Relaxed structures: MnFe2CoPt2

Films of MnFe2CoPt2 with (110) faces were cut to different thicknesses. Each has the bulk's composition, and bare surfaces. The in-plane lattice was held at the bulk's, and all atoms relaxed.

The (110) surface of MnFe2CoPt2 (P4mm), 3.7 Å film, spin-polarized, relaxed in PBEsol (VASP):
12
Lattice="10.8118 0 0 0 3.6937 0 0 0 14.8508" pbc="T T F"
Mn 1.883 0 6.393
Pt 5.388 0 6.464
Pt 9.002 0 6.459
Fe 7.192 1.847 6.524
Fe 0.047 1.847 6.643
Co 3.517 1.847 6.689
Fe 0.047 0 8.208
Co 3.517 0 8.162
Fe 7.192 0 8.326
Pt 5.388 1.847 8.387
Pt 9.002 1.847 8.392
Mn 1.883 1.847 8.458

The (110) surface of MnFe2CoPt2 (P4mm), 5.6 Å film, spin-polarized, relaxed in PBEsol (VASP):
18
Lattice="10.8118 0 0 0 3.6937 0 0 0 16.7015" pbc="T T F"
Mn 1.932 0 6.33
Pt 5.262 0 6.452
Pt 9.071 0 6.45
Fe 7.165 1.847 6.47
Fe 0.128 1.847 6.628
Co 3.454 1.847 6.63
Fe 0.143 0 8.351
Co 3.458 0 8.351
Fe 7.194 0 8.351
Mn 1.89 1.847 8.351
Pt 5.357 1.847 8.351
Pt 9.021 1.847 8.351
Fe 0.128 1.847 10.074
Co 3.454 1.847 10.072
Pt 5.262 0 10.249
Fe 7.165 1.847 10.232
Pt 9.071 0 10.251
Mn 1.932 0 10.371

The (110) surface of MnFe2CoPt2 (P4mm), 7.4 Å film, spin-polarized, relaxed in PBEsol (VASP):
24
Lattice="10.8118 0 0 0 3.6937 0 0 0 18.5523" pbc="T T F"
Pt 5.218 0 6.427
Pt 9.138 0 6.441
Fe 7.163 1.847 6.429
Mn 1.919 0 6.575
Co 3.419 1.847 6.743
Fe 0.204 1.847 6.79
Fe 7.182 0 8.215
Pt 5.39 1.847 8.323
Pt 8.976 1.847 8.322
Fe 0.074 0 8.412
Co 3.507 0 8.37
Mn 1.868 1.847 8.554
Mn 1.868 0 9.999
Fe 0.074 1.847 10.14
Pt 5.39 0 10.229
Pt 8.976 0 10.23
Co 3.507 1.847 10.182
Fe 7.182 1.847 10.338
Fe 0.204 0 11.762
Co 3.419 0 11.81
Mn 1.919 1.847 11.977
Fe 7.163 0 12.124
Pt 5.218 1.847 12.125
Pt 9.138 1.847 12.112
